Relaxed structures: SnGe

One point defect at a time was put into SnGe: Ge vacancy (site 3 of 4); Sn vacancy (site 1 of 4). The perfect cell has 32 atoms. Its lattice was held, and the atoms relaxed.

SnGe (P3m1), relaxed in LDA (GPAW):
{"group": "P3m1", "cell": {"a": 4.264, "c": 14.032}, "sites": [["Ge", "1b", "1/3", "2/3", 0.2847], ["Ge", "1b", "1/3", "2/3", 0.7843], ["Ge", "1b", "1/3", "2/3", 0.9591], ["Ge", "1c", "2/3", "1/3", 0.5347], ["Sn", "1b", "1/3", "2/3", 0.4719], ["Sn", "1c", "2/3", "1/3", 0.022], ["Sn", "1c", "2/3", "1/3", 0.2218], ["Sn", "1c", "2/3", "1/3", 0.7216]]}

A neutral Ge vacancy (site 3 of 4) in SnGe (P3m1), 32-atom cell, relaxed in LDA (GPAW):
{"group": "P3m1", "cell": {"a": 8.529, "c": 14.032}, "sites": [["Ge", "1a", 0, 0, 0.2857], ["Ge", "1a", 0, 0, 0.9054], ["Ge", "1c", "2/3", "1/3", 0.5356], ["Ge", "3d", 0.0006, 0.5003, 0.9602], ["Ge", "3d", 0.0025, 0.5013, 0.7848], ["Ge", "3d", 0.0025, 0.5013, 0.285], ["Ge", "3d", 0.1651, 0.3302, 0.5438], ["Sn", "1a", 0, 0, 0.4732], ["Sn", "1c", "2/3", "1/3", 0.0229], ["Sn", "1c", "2/3", "1/3", 0.2233], ["Sn", "1c", "2/3", "1/3", 0.7244], ["Sn", "3d", 0.0035, 0.5017, 0.4755], ["Sn", "3d", 0.151, 0.302, 0.7354], ["Sn", "3d", 0.1572, 0.3143, 0.0129], ["Sn", "3d", 0.1651, 0.3301, 0.2175]]}

A neutral Sn vacancy (site 1 of 4) in SnGe (P3m1), 32-atom cell, relaxed in LDA (GPAW):
{"group": "P3m1", "cell": {"a": 8.529, "c": 14.032}, "sites": [["Ge", "1a", 0, 0, 0.5345], ["Ge", "1b", "1/3", "2/3", 0.284], ["Ge", "1b", "1/3", "2/3", 0.7869], ["Ge", "1b", "1/3", "2/3", 0.9633], ["Ge", "3d", 0.287, 0.1435, 0.972], ["Ge", "3d", 0.3279, 0.164, 0.2774], ["Ge", "3d", 0.3311, 0.1656, 0.7954], ["Ge", "3d", 0.5007, 0.0014, 0.5351], ["Sn", "1a", 0, 0, 0.1987], ["Sn", "1a", 0, 0, 0.7222], ["Sn", "1b", "1/3", "2/3", 0.4717], ["Sn", "3d", 0.0009, 0.5004, 0.2172], ["Sn", "3d", 0.331, 0.1655, 0.4677], ["Sn", "3d", 0.5012, 0.0024, 0.7249], ["Sn", "3d", 0.5048, 0.0097, 0.0159]]}
